Relaxed structures: MnIr2Ga

In MnIr2Ga, one Mn atom in 8 was replaced by Cr, Fe or Cu. All runs used one cell of 32 atoms, in which the atoms and the lattice relaxed.

MnIr2Ga (Fm-3m), spin-polarized, relaxed in r2SCAN:
{"group": "Fm-3m", "cell": {"a": 6.045}, "sites": [["Ga", "4b", 0, 0, 0.5], ["Ir", "8c", 0.25, 0.25, 0.25], ["Mn", "4a", 0, 0, 0]]}

Cr substituting for Mn in MnIr2Ga (Fm-3m), 1 in 8, spin-polarized, relaxed in r2SCAN:
{"group": "Fm-3m", "cell": {"a": 12.092}, "sites": [["Cr", "4a", 0, 0, 0], ["Ga", "8c", 0.25, 0.25, 0.25], ["Ga", "24e", 0, 0, 0.251], ["Ir", "32f", 0.1234, 0.1234, 0.1234], ["Ir", "32f", 0.1255, 0.1255, 0.3745], ["Mn", "4b", 0, 0, 0.5], ["Mn", "24d", 0, 0.25, 0.25]]}

Cr substituting for Mn in MnIr2Ga (Fm-3m), 1 in 8, spin-polarized, relaxed in PBEsol:
{"group": "Fm-3m", "cell": {"a": 12.02}, "sites": [["Cr", "4a", 0, 0, 0], ["Ga", "8c", 0.25, 0.25, 0.25], ["Ga", "24e", 0, 0, 0.2505], ["Ir", "32f", 0.124, 0.124, 0.124], ["Ir", "32f", 0.1253, 0.1253, 0.3747], ["Mn", "4b", 0, 0, 0.5], ["Mn", "24d", 0, 0.25, 0.25]]}

Fe substituting for Mn in MnIr2Ga (Fm-3m), 1 in 8, spin-polarized, relaxed in r2SCAN:
{"group": "Fm-3m", "cell": {"a": 12.09}, "sites": [["Fe", "4a", 0, 0, 0], ["Ga", "8c", 0.25, 0.25, 0.25], ["Ga", "24e", 0, 0, 0.2511], ["Ir", "32f", 0.1239, 0.1239, 0.1239], ["Ir", "32f", 0.1253, 0.1253, 0.3747], ["Mn", "4b", 0, 0, 0.5], ["Mn", "24d", 0, 0.25, 0.25]]}

Fe substituting for Mn in MnIr2Ga (Fm-3m), 1 in 8, spin-polarized, relaxed in PBEsol:
{"group": "Fm-3m", "cell": {"a": 12.018}, "sites": [["Fe", "4a", 0, 0, 0], ["Ga", "8c", 0.25, 0.25, 0.25], ["Ga", "24e", 0, 0, 0.251], ["Ir", "32f", 0.1243, 0.1243, 0.1243], ["Ir", "32f", 0.1253, 0.1253, 0.3747], ["Mn", "4b", 0, 0, 0.5], ["Mn", "24d", 0, 0.25, 0.25]]}

Cu substituting for Mn in MnIr2Ga (Fm-3m), 1 in 8, spin-polarized, relaxed in r2SCAN:
{"group": "Fm-3m", "cell": {"a": 12.079}, "sites": [["Cu", "4a", 0, 0, 0], ["Ga", "8c", 0.25, 0.25, 0.25], ["Ga", "24e", 0, 0, 0.2498], ["Ir", "32f", 0.1242, 0.1242, 0.1242], ["Ir", "32f", 0.1249, 0.1249, 0.3751], ["Mn", "4b", 0, 0, 0.5], ["Mn", "24d", 0, 0.25, 0.25]]}

Cu substituting for Mn in MnIr2Ga (Fm-3m), 1 in 8, spin-polarized, relaxed in PBEsol:
{"group": "Fm-3m", "cell": {"a": 11.997}, "sites": [["Cu", "4a", 0, 0, 0], ["Ga", "8c", 0.25, 0.25, 0.25], ["Ga", "24e", 0, 0, 0.2485], ["Ir", "32f", 0.1246, 0.1246, 0.3754], ["Ir", "32f", 0.1258, 0.1258, 0.1258], ["Mn", "4b", 0, 0, 0.5], ["Mn", "24d", 0, 0.25, 0.25]]}
